Computed properties of Co2PF (R-3m)

The starting structure is that of MnO (Fm-3m), with O replaced by equal parts of P and F and Mn replaced by Co in one ordered arrangement.

Method
The geometry is from PBEsol (Quantum ESPRESSO, 45 Ry cutoff) under symmetry constraints. Values from the machine-learned potential PET-OMAD-S follow a separate relaxation.

Computing times, on virtual CPUs of a shared server
Method | k-points | One run
PBEsol (Quantum ESPRESSO) | 15×15×15 | 2 min on 8 CPUs
MS2 (VASP) | 15×15×15 | not given
PET-OMAD-S | n/a | under 1 s on 1 CPU
One run is the wall time to compute the 4-atom cell from scratch, at fixed geometry with those k-points, plus any analysis of its bands, orbitals and charges, which differs between methods.

A machine-learned potential finds that this structure, once disturbed, distorts and gains at least 83 meV per atom. The density of states is a broadened average over interpolated bands, and can be 20% or more from the value at the Fermi level itself. The properties listed below are for a state with no moment on Co. The formation energy's elemental references include orthorhombic P. The Fermi velocity is from interpolated bands, which at times puts it 10 to 20% too low. The k-mesh alone can make changes of about 3% in the density of states, so its trend here is hardly resolved.

Structure
The crystal is trigonal, R-3m (No. 166, hexagonal axes), with a = 2.674 Å, c = 19.499 Å. Its sites are F 3a (0, 0, 0); P 3b (0, 0, 1/2); Co 6c (0, 0, 0.2459).

Properties
Formation energy (eV/atom): PBEsol gives −0.583
Volume per atom (Å³): PBEsol gives 10.06, PET-OMAD-S gives 9.97
Bulk modulus (GPa): PET-OMAD-S gives 184
Density of states at E_F (states/eV per atom): PBEsol gives 0.68
Mean Fermi velocity (10⁵ m/s): PBEsol gives 2.8

It has no band gap in PBEsol, and the states at the Fermi level are mainly Co d.

Stability
At 0 K, PET-OMAD-S finds it unstable, with imaginary vibration at the zone centre (down to 59i cm⁻¹).